Relaxed structures: GaBi

Films of GaBi with (110) faces were cut to different thicknesses. Each has the bulk's composition, and bare surfaces. The in-plane lattice was held at the bulk's, and all atoms relaxed.

The (110) surface of GaBi (F-43m), 4.6 Å film, relaxed in PBE (VASP):
4
Lattice="6.4523 0 0 0 4.5624 0 0 0 15.2812" pbc="T T F"
Bi 3.467 2.281 6.185
Ga 4.599 0 7.309
Ga 1.372 2.281 7.972
Bi 0.241 0 9.096

The (110) surface of GaBi (F-43m), 6.8 Å film, relaxed in PBE (VASP):
6
Lattice="6.4523 0 0 0 4.5624 0 0 0 17.5624" pbc="T T F"
Bi 3.169 2.281 6.241
Ga 4.584 0 6.978
Bi 0.254 0 8.781
Ga 1.985 2.281 8.781
Ga 4.584 0 10.584
Bi 3.169 2.281 11.321

The (110) surface of GaBi (F-43m), 9.1 Å film, relaxed in PBE (VASP):
8
Lattice="6.4523 0 0 0 4.5624 0 0 0 19.8436" pbc="T T F"
Bi 3.201 2.281 6.192
Ga 4.519 0 7.079
Ga 1.796 2.281 8.611
Bi 0.162 0 8.891
Bi 3.388 2.281 10.953
Ga 5.022 0 11.233
Ga 1.293 2.281 12.765
Bi 6.427 0 13.652

The (110) surface of GaBi (F-43m), 11.4 Å film, relaxed in PBE (VASP):
10
Lattice="6.4523 0 0 0 4.5624 0 0 0 22.1248" pbc="T T F"
Bi 3.132 2.281 6.235
Ga 4.493 0 7.033
Ga 1.798 2.281 8.691
Bi 0.157 0 8.805
Ga 4.95 0 11.062
Bi 3.312 2.281 11.062
Bi 0.157 0 13.32
Ga 1.798 2.281 13.434
Ga 4.493 0 15.092
Bi 3.132 2.281 15.89
